Computed properties of RuRhCo2 (P4/mmm)

RuRhCo2 was modelled from RuRhAl2 (P4/mmm; itself made from RuAl by substitution) by replacing Al by Co.

Structure relaxed by PBEsol in the program Quantum ESPRESSO. Also run on that structure: r2SCAN (VASP). Relaxed separately: the machine-learned potential PET-OMat-S and PBE (VASP).

Computing times, on virtual CPUs of a shared server
Method | k-points | One run
PBEsol (Quantum ESPRESSO) | 8×8×12 | 83 s on 6 CPUs
PBE (VASP) | 8×8×12 | not given
r2SCAN (VASP) | 8×8×12 | not given
PET-OMat-S | n/a | under 1 s on 1 CPU
One run is the wall time to compute the 4-atom cell from scratch, at fixed geometry with those k-points, plus any analysis of its bands, orbitals and charges, which differs between methods.

The cell's proportions changed by 36% as it relaxed. The density of states is a broadened average over interpolated bands, and can be 20% or more from the value at the Fermi level itself. The Fermi velocity is from interpolated bands, which at times puts it 10 to 20% too low. Bulk RuRhCo2 was computed with parallel spins. At its relaxed geometry under PBEsol, the lower of two antiparallel starts ends within 15 meV per magnetic atom, so the true order is left open.

Property | Method and value
Formation energy (eV/atom) | PBEsol gives 0.153, PET-OMat-S gives 0.143, PBE gives 0.138
Spin moment per atom (μB) | PBEsol gives 0.61, r2SCAN gives 1.28, PBE gives 0.62
Volume per atom (Å³) | PBEsol gives 11.86, PET-OMat-S gives 12.29, PBE gives 12.29
Bulk modulus (GPa) | PET-OMat-S gives 172
Density of states at E_F (states/eV per atom) | PBEsol gives 1.35, r2SCAN gives 1.28, PBE gives 1.41
Mean Fermi velocity (10⁵ m/s) | PBEsol gives 3.6, r2SCAN gives 3.2, PBE gives 3.5

It has no band gap in PBEsol, and the states at the Fermi level are mainly Co d and Ru d. In VASP, PBEsol gives a spin moment per atom of 0.53 μB.

At 0 K, PET-OMat-S finds no imaginary vibration in a supercell of 32 atoms. In PBEsol it is unstable against its elements.

The crystal is tetragonal (P4/mmm). Its primitive cell in extended XYZ format, in Å:
4
Lattice="3.6625 0 0 0 3.6625 0 0 0 3.5373" pbc="T T T"
Co 0 1.831 0
Co 1.831 0 0
Ru 0 0 1.769
Rh 1.831 1.831 1.769